Computed properties of BaPbSn2F8 (C2/m)

The starting structure is that of BaSnF4 (R-3m), with half of the Ba replaced by Pb in one ordered arrangement.

Structure relaxed by rev-vdW-DF2 in the program Quantum ESPRESSO. Also run on that structure: the hybrid HSE06@PBE (GPAW) and GLLB-SC (GPAW).

Computing times, on virtual CPUs of a shared server
Method | k-points | One run
rev-vdW-DF2 (Quantum ESPRESSO) | 6×6×3 | not given
GLLB-SC (GPAW) | 6×6×3 | 4.6 min on 2 CPUs
HSE06@PBE (GPAW) | 3×3×2 | 2.9 min on 4 CPUs
One run is the wall time to compute the 12-atom cell from scratch, at fixed geometry with those k-points, plus any analysis of its bands, orbitals and charges, which differs between methods.

Spin-orbit coupling is left out of the properties listed below, though the crystal holds Pb. In rev-vdW-DF2, the valence edge lies off the points of symmetry and was only roughly located, which at times puts the hole mass 10% or more off.

The crystal is monoclinic (C2/m). Its primitive cell in extended XYZ format, in Å:
12
Lattice="7.3692 -2.1639 0.0274 7.3692 2.1639 0.0274 -1.3482 0 7.1445" pbc="T T T"
F -0.154 0 5.009
F 11.07 0 5.995
F 9.374 0 3.688
F 5.216 0 5.987
F 8.175 0 1.212
F 4.017 0 3.512
F 2.32 0 1.205
F 13.544 0 2.19
Sn 3.054 0 5.393
Sn 10.337 0 1.807
Ba 6.695 0 3.6
Pb 0 0 0

Ba has 8 F at 2.65 to 2.81 Å; Sn has 4 F at 2.11 to 2.33 Å; Pb has 8 F at 2.45 to 2.61 Å.

Band gap (eV): rev-vdW-DF2 gives 3.93, HSE06@PBE gives 5.00, GLLB-SC gives 6.38
Formation energy (eV/atom): rev-vdW-DF2 gives −2.795
Volume per atom (Å³): rev-vdW-DF2 gives 19.00
Harmonic-mean electron mass (m_e): GLLB-SC gives 1.334
Harmonic-mean hole mass (m_e): rev-vdW-DF2 gives 2.66

In rev-vdW-DF2 the gap is indirect; the valence edge is mainly F p and Sn s; the conduction edge is mainly Sn p and F p.